Relaxed structures: Zr2Mo2C3

Films of Zr2Mo2C3 with (11-20) faces were cut to different thicknesses. Each has the bulk's composition, and bare surfaces. Indices refer to the conventional cell of the ordered crystal (R3m). The in-plane lattice was held at the bulk's, and all atoms relaxed.

The (11-20) surface of Zr2Mo2C3 (R3m), 4.7 Å film, relaxed in r2SCAN:
21
Lattice="10.3777 -0.0029 0 -0.9787 5.4368 0 0 0 16.1624" pbc="T T F"
Zr 3.75 1.378 6.424
Zr 8.838 0.996 6.51
C 7.134 2.366 6.492
C 4.217 5.259 6.475
C -0.21 2.803 6.557
Mo 5.696 3.792 6.768
Mo 0.549 4.63 6.922
C 0.04 0.188 8.081
Mo 6.287 1.15 8.081
Mo 0.848 2.028 8.081
C 4.667 2.59 8.081
Zr 8.444 3.526 8.081
Zr 3.066 4.167 8.081
C 6.722 5.011 8.081
Mo 0.549 4.63 9.24
Mo 5.696 3.792 9.394
C -0.21 2.803 9.605
Zr 8.838 0.996 9.652
Zr 3.75 1.378 9.739
C 7.134 2.366 9.67
C 4.217 5.259 9.687

The (11-20) surface of Zr2Mo2C3 (R3m), 4.7 Å film, relaxed in PBEsol:
21
Lattice="10.3056 -0.0001 0 -0.9705 5.3911 0 0 0 16.1624" pbc="T T F"
Zr 8.779 0.958 6.526
Zr 3.695 1.387 6.462
C 7.091 2.344 6.502
C 4.195 5.245 6.497
C -0.209 2.768 6.565
Mo 5.669 3.775 6.773
Mo 0.54 4.586 6.925
C 0.03 0.17 8.081
Mo 6.229 1.135 8.081
Mo 0.855 1.996 8.081
C 4.641 2.583 8.081
Zr 8.386 3.48 8.081
Zr 3.054 4.152 8.081
C 6.695 4.978 8.081
Mo 0.54 4.586 9.238
Mo 5.669 3.775 9.39
Zr 8.779 0.958 9.636
C -0.209 2.768 9.598
Zr 3.695 1.387 9.7
C 7.091 2.344 9.66
C 4.195 5.245 9.665

The (11-20) surface of Zr2Mo2C3 (R3m), 6.3 Å film, relaxed in r2SCAN:
28
Lattice="10.3777 -0.0029 0 -0.9787 5.4368 0 0 0 17.7437" pbc="T T F"
Zr 3.581 1.282 6.349
Zr 8.95 1.025 6.454
C 7.171 2.337 6.542
C 4.211 5.245 6.514
C -0.175 2.906 6.561
Mo 0.534 4.729 6.806
Mo 5.709 3.791 6.885
Mo 6.192 1.075 7.815
C 0.209 0.118 8.047
Mo 0.889 2.047 8.015
C 4.636 2.579 8.015
C 6.772 5.044 7.975
Zr 8.469 3.511 8.087
Zr 3.029 4.143 8.099
Zr 3.518 1.425 9.645
Zr 8.959 0.792 9.657
C -0.281 2.837 9.697
Mo 0.4 4.766 9.729
C 4.147 5.298 9.729
C 7.261 2.326 9.769
Mo 5.702 3.794 9.929
Mo 6.199 1.072 10.858
Mo 1.023 2.01 10.937
C 0.314 0.188 11.183
C 4.701 2.527 11.23
C 6.682 5.055 11.202
Zr 8.46 3.744 11.29
Zr 3.092 4 11.395

The (11-20) surface of Zr2Mo2C3 (R3m), 6.3 Å film, relaxed in PBEsol:
28
Lattice="10.3056 -0.0001 0 -0.9705 5.3911 0 0 0 17.7437" pbc="T T F"
Zr 3.598 1.316 6.396
Zr 8.874 0.97 6.496
C 4.184 5.213 6.533
C 7.123 2.314 6.557
C -0.174 2.875 6.571
Mo 0.517 4.688 6.802
Mo 5.67 3.753 6.885
Mo 6.161 1.068 7.906
Mo 0.878 2.041 8.048
C 4.602 2.566 8.048
C 6.73 4.993 8.008
C 0.194 0.121 8.058
Zr 8.41 3.475 8.083
Zr 3.002 4.123 8.096
Zr 3.487 1.427 9.647
Zr 8.895 0.78 9.661
C 7.215 2.298 9.736
C -0.291 2.817 9.686
Mo 0.393 4.736 9.696
C 4.117 5.261 9.696
Mo 5.676 3.763 9.838
Mo 6.155 1.058 10.858
Mo 1.002 1.992 10.942
C 0.311 0.179 11.173
C 4.669 2.518 11.211
Zr 8.389 3.666 11.248
C 6.638 5.009 11.187
Zr 3.113 4.011 11.347

The (11-20) surface of Zr2Mo2C3 (R3m), 7.9 Å film, relaxed in r2SCAN:
35
Lattice="10.3777 -0.0029 0 -0.9787 5.4368 0 0 0 19.3249" pbc="T T F"
Zr 3.697 1.343 6.352
Zr 8.947 0.989 6.48
C 7.175 2.34 6.494
C 4.221 5.247 6.477
C -0.124 2.884 6.593
Mo 5.703 3.809 6.805
Mo 0.569 4.731 6.878
Mo 6.275 1.139 7.919
C 0.128 0.158 8.013
C 4.659 2.611 8.021
Zr 8.458 3.499 8.008
Zr 3.029 4.154 8.038
C 6.733 4.983 8.007
Mo 0.864 2.072 8.117
Zr 8.88 0.75 9.662
Zr 3.631 1.427 9.662
C 7.194 2.229 9.662
C -0.324 2.822 9.662
Mo 5.682 3.717 9.662
Mo 0.315 4.785 9.662
C 4.155 5.297 9.662
Mo 0.864 2.072 11.208
C 0.128 0.158 11.311
C 4.659 2.611 11.304
Zr 8.458 3.499 11.317
Zr 3.029 4.154 11.286
C 6.733 4.983 11.318
Mo 6.275 1.139 11.406
Mo 0.569 4.731 12.447
Mo 5.703 3.809 12.519
C -0.124 2.884 12.732
Zr 8.947 0.989 12.845
C 7.175 2.34 12.831
C 4.221 5.247 12.848
Zr 3.697 1.343 12.973

The (11-20) surface of Zr2Mo2C3 (R3m), 7.9 Å film, relaxed in PBEsol:
35
Lattice="10.3056 -0.0001 0 -0.9705 5.3911 0 0 0 19.3249" pbc="T T F"
Zr 3.705 1.385 6.389
Zr 8.846 0.939 6.515
C 7.116 2.314 6.511
C 4.189 5.217 6.493
C -0.141 2.837 6.599
Mo 5.669 3.757 6.821
Mo 0.548 4.668 6.876
C 0.139 0.127 8.046
Mo 6.197 1.098 8.043
Zr 8.393 3.444 8.037
C 6.704 4.946 8.029
Mo 0.867 2.037 8.124
C 4.632 2.62 8.073
Zr 3.006 4.163 8.06
Zr 8.854 0.729 9.662
Zr 3.574 1.472 9.662
C 7.16 2.241 9.662
C -0.314 2.765 9.662
Mo 5.659 3.784 9.662
Mo 0.352 4.721 9.662
C 4.156 5.323 9.662
Mo 0.867 2.037 11.2
C 0.139 0.127 11.279
Mo 6.197 1.098 11.282
C 4.632 2.62 11.252
Zr 8.393 3.444 11.288
Zr 3.006 4.163 11.264
C 6.704 4.946 11.296
Mo 0.548 4.668 12.448
Mo 5.669 3.757 12.504
C -0.141 2.837 12.726
Zr 8.846 0.939 12.81
C 7.116 2.314 12.814
C 4.189 5.217 12.832
Zr 3.705 1.385 12.936
